Relaxed structures: Fe4Ni5

Hydrostatic pressure was applied to Fe4Ni5. The atoms and the lattice relaxed at each pressure.

Fe4Ni5 (I4/m), spin-polarized, unstable to distortion according to a learned potential, relaxed in r2SCAN:
{"group": "I4/m", "cell": {"a": 8.691, "c": 2.665}, "sites": [["Fe", "8h", 0.0161, 0.3311, 0], ["Ni", "2a", 0, 0, 0], ["Ni", "8h", 0.1576, 0.8255, 0.5]]}

Fe4Ni5 (I4/m), at 5 GPa, spin-polarized, relaxed in PBEsol:
{"group": "I4/m", "cell": {"a": 8.58, "c": 2.591}, "sites": [["Fe", "8h", 0.0303, 0.3344, 0], ["Ni", "2a", 0, 0, 0], ["Ni", "8h", 0.1505, 0.819, 0.5]]}

Fe4Ni5 (I4/m), at 5 GPa, spin-polarized, relaxed in r2SCAN:
{"group": "I4/m", "cell": {"a": 8.652, "c": 2.622}, "sites": [["Fe", "8h", 0.0196, 0.3315, 0], ["Ni", "2a", 0, 0, 0], ["Ni", "8h", 0.1559, 0.8238, 0.5]]}

Fe4Ni5 (I4/m), at 10 GPa, spin-polarized, relaxed in PBEsol:
{"group": "I4/m", "cell": {"a": 8.511, "c": 2.581}, "sites": [["Fe", "8h", 0.0298, 0.3346, 0], ["Ni", "2a", 0, 0, 0], ["Ni", "8h", 0.1507, 0.8192, 0.5]]}

Fe4Ni5 (I4/m), at 10 GPa, spin-polarized, relaxed in r2SCAN:
{"group": "I4/m", "cell": {"a": 8.58, "c": 2.608}, "sites": [["Fe", "8h", 0.0193, 0.3316, 0], ["Ni", "2a", 0, 0, 0], ["Ni", "8h", 0.156, 0.8241, 0.5]]}

Fe4Ni5 (I4/m), at 15 GPa, spin-polarized, relaxed in PBEsol:
{"group": "I4/m", "cell": {"a": 8.446, "c": 2.57}, "sites": [["Fe", "8h", 0.0294, 0.3347, 0], ["Ni", "2a", 0, 0, 0], ["Ni", "8h", 0.1509, 0.8194, 0.5]]}
